Computed properties of CsTlInNbTe4 (I222)

This crystal was derived from CsTl2NbTe4 (I-42m) by replacing 50% of the Tl by In in an ordered pattern.

The geometry is from r2SCAN (our DFT code, 500 eV cutoff) under symmetry constraints. Single-point runs followed with G0W0@r2SCAN (VASP). Values from PBEsol (our DFT code) follow a separate relaxation.

Computing times, on virtual CPUs of a shared AMD EPYC server
Method | k-points | One run
r2SCAN (our DFT code) | 5×5×5 | 1.7 min on 1 CPU
PBEsol (our DFT code) | 5×5×5 | 64 s on 1 CPU
LAK (VASP) | 5×5×5 | not given
mBEEF (VASP) | 5×5×5 | not given
HSE06 (our DFT code) | 3×3×3 | 49 s on 2 CPUs
DD-r2SCANH (our DFT code) | 3×3×3 | 80 s on 2 CPUs
G0W0@r2SCAN (VASP) | 3×3×3 | not given
evGW0@PBEsol (VASP) | 2×2×2 | not given
One run is the wall time to compute the 8-atom cell from scratch, at fixed geometry with those k-points, plus any analysis of its bands, orbitals and charges, which differs between methods. One run of DD-r2SCANH (our DFT code) leaves out the run for its permittivity.

The G0W0@r2SCAN k-mesh misses a band edge, which was reached by a step of 0.32 eV along the r2SCAN bands. Spin-orbit coupling is left out of the properties listed below, though the crystal holds Te and Tl. A review of the runs doubts the band gap from evGW0@PBEsol (VASP), as the step to a band edge, which was taken from another method's bands, may not hold here.

Property | Method and value
Band gap (eV) | r2SCAN gives 1.40, G0W0@r2SCAN gives 2.09, PBEsol gives 1.03
Formation energy (eV/atom) | r2SCAN gives −0.600, PBEsol gives −0.401
Volume per atom (Å³) | r2SCAN gives 40.04, PBEsol gives 37.17
Bulk modulus (GPa) | PBEsol gives 17
Harmonic-mean electron mass (m_e) | PBEsol gives 0.774
Harmonic-mean hole mass (m_e) | PBEsol gives 0.45

In r2SCAN the valence edge is mainly Te p and In s. The self-consistent evGW0@PBEsol in the program VASP gives a band gap of 2.05 eV.

At 0 K, r2SCAN finds a vibration that is very soft or unstable. Its r2SCAN energy of mixing from CsTl2NbTe4 and CsIn2NbTe4 in the I-42m structure is −4 meV/atom.

data_CsTlInNbTe4
_symmetry_space_group_name_H-M 'I222'
_symmetry_Int_Tables_number 23
_cell_length_a 8.251
_cell_length_b 8.405
_cell_length_c 9.238
_cell_angle_alpha 90
_cell_angle_beta 90
_cell_angle_gamma 90
loop_
_atom_site_label
_atom_site_fract_x
_atom_site_fract_y
_atom_site_fract_z
Nb1 0 0 0.5
Te1 0.1973 0.1785 0.348
Cs1 0 0 0
In1 0 0.5 0
Tl1 0.5 0 0